Relaxed structures: CaZrRh2In10

A uniaxial stress strained CaZrRh2In10 along [001]. Positive strain is tensile. Indices refer to the conventional cell of the ordered crystal (Pmmm). On the tetragonal axes of the simpler crystal in which Ca and Zr aren't told apart, [001] is of the type <100>. The atoms and the rest of the lattice relaxed, so that the only stress is the imposed one.

CaZrRh2In10 (Pmmm), -1.2% uniaxial strain along [001], relaxed in PBE (VASP):
{"group": "Pmmm", "cell": {"a": 4.662, "b": 7.461, "c": 9.214}, "sites": [["Ca", "1c", 0, 0, 0.5], ["In", "2o", 0.5, 0.2961, 0], ["In", "2p", 0.5, 0.3005, 0.5], ["In", "2s", 0.5, 0, 0.2475], ["In", "4u", 0, 0.2975, 0.2483], ["Rh", "1e", 0, 0.5, 0], ["Rh", "1g", 0, 0.5, 0.5], ["Zr", "1a", 0, 0, 0]]}

CaZrRh2In10 (Pmmm), -2.4% uniaxial strain along [001], relaxed in PBE (VASP):
{"group": "Pmmm", "cell": {"a": 4.672, "b": 7.5, "c": 9.102}, "sites": [["Ca", "1c", 0, 0, 0.5], ["In", "2o", 0.5, 0.2969, 0], ["In", "2p", 0.5, 0.3011, 0.5], ["In", "2s", 0.5, 0, 0.2475], ["In", "4u", 0, 0.297, 0.2485], ["Rh", "1e", 0, 0.5, 0], ["Rh", "1g", 0, 0.5, 0.5], ["Zr", "1a", 0, 0, 0]]}

CaZrRh2In10 (Pmmm), -3.6% uniaxial strain along [001], relaxed in PBE (VASP):
{"group": "Pmmm", "cell": {"a": 4.682, "b": 7.541, "c": 8.99}, "sites": [["Ca", "1c", 0, 0, 0.5], ["In", "2o", 0.5, 0.2978, 0], ["In", "2p", 0.5, 0.3018, 0.5], ["In", "2s", 0.5, 0, 0.2475], ["In", "4u", 0, 0.2964, 0.2487], ["Rh", "1e", 0, 0.5, 0], ["Rh", "1g", 0, 0.5, 0.5], ["Zr", "1a", 0, 0, 0]]}

CaZrRh2In10 (Pmmm), -3.6% uniaxial strain along [001], other dimensions held, relaxed in PBE (VASP):
{"group": "Pmmm", "cell": {"a": 4.653, "b": 7.425, "c": 8.99}, "sites": [["Ca", "1c", 0, 0, 0.5], ["In", "2o", 0.5, 0.2966, 0], ["In", "2p", 0.5, 0.3004, 0.5], ["In", "2s", 0.5, 0, 0.2483], ["In", "4u", 0, 0.2956, 0.2488], ["Rh", "1e", 0, 0.5, 0], ["Rh", "1g", 0, 0.5, 0.5], ["Zr", "1a", 0, 0, 0]]}
